Crystal record: ZrTa2CrC4 (R3m)

ZrTa2CrC4 was built from ZrNb2CrC4 (R3m; itself made from ZrNb3C4 by substitution) by replacing Nb by Ta.

Method
VASP relaxed the cell in r2SCAN, with PBE PAW potentials (C, Cr, Zr_sv, Ta_pv), a 520 eV cutoff, Gaussian smearing of 0.1 eV. A copy was also relaxed with PBEsol (VASP) and the machine-learned potential MACE-MPA-0.

Computing times, on virtual CPUs of a shared Intel Xeon server
Method | k-points | One run
r2SCAN (VASP) | 14×14×14 | not given
PBEsol (VASP) | 14×14×14 | not given
MACE-MPA-0 | n/a | under 1 s on 1 CPU
PBEsol+DMFT (w2dynamics) | 12×12×12 | 8.5 min on 8 CPUs
One run is the wall time to compute the 8-atom cell from scratch, at fixed geometry with those k-points, plus any analysis of its bands, orbitals and charges, which differs between methods. DMFT's k-points and times are for primitive cells, which can have fewer atoms, and one run covers its bands and all the iterations of its loop.

r2SCAN tends to overstate a metal's moments. The formation energy's elemental references include diamond-cubic C. The density of states is a broadened average over interpolated bands, and can be 20% or more from the value at the Fermi level itself. The spins were started parallel, and another order may lie lower.

Properties
Property | r2SCAN | PBEsol | MACE-MPA-0
Formation energy (eV/atom) | −0.610 | −0.517 | −0.508
Spin moment per atom (μB) | 0.29 | 0.20 | n/a
Volume per atom (Å³) | 11.12 | 10.74 | 10.85
Bulk modulus (GPa) | n/a | n/a | 304
Density of states at E_F (states/eV per atom) | 0.23 | 0.44 | n/a

It has no band gap in r2SCAN, and the states at the Fermi level are mainly Ta d, Cr d and C p. Dynamical mean-field theory (PBEsol+DMFT in w2dynamics; U = 4.5 eV and J = 0.7 eV on Cr d) describes the paramagnet at 600 K. Such results depend on U and J. The paramagnet is a bad metal, in which d electrons of Cr scatter too strongly to form quasiparticles, so it has no mass enhancement. It has unscreened d moments of up to 1.7 μB.

Stability
At 0 K, MACE-MPA-0 finds it unstable, with imaginary vibration in a supercell of 32 atoms (down to 31i cm⁻¹).

Structure
The crystal is trigonal, R3m (No. 160, hexagonal axes), with a = 3.183 Å, c = 30.413 Å. Its sites are C 3a (0, 0, 0.3771), 3a (0, 0, 0.1273), 3a (0, 0, 0.6183), 3a (0, 0, 0.8764); Cr 3a (0, 0, 0.2493); Zr 3a (0, 0, 0.9959); Ta 3a (0, 0, 0.5042), 3a (0, 0, 0.7515).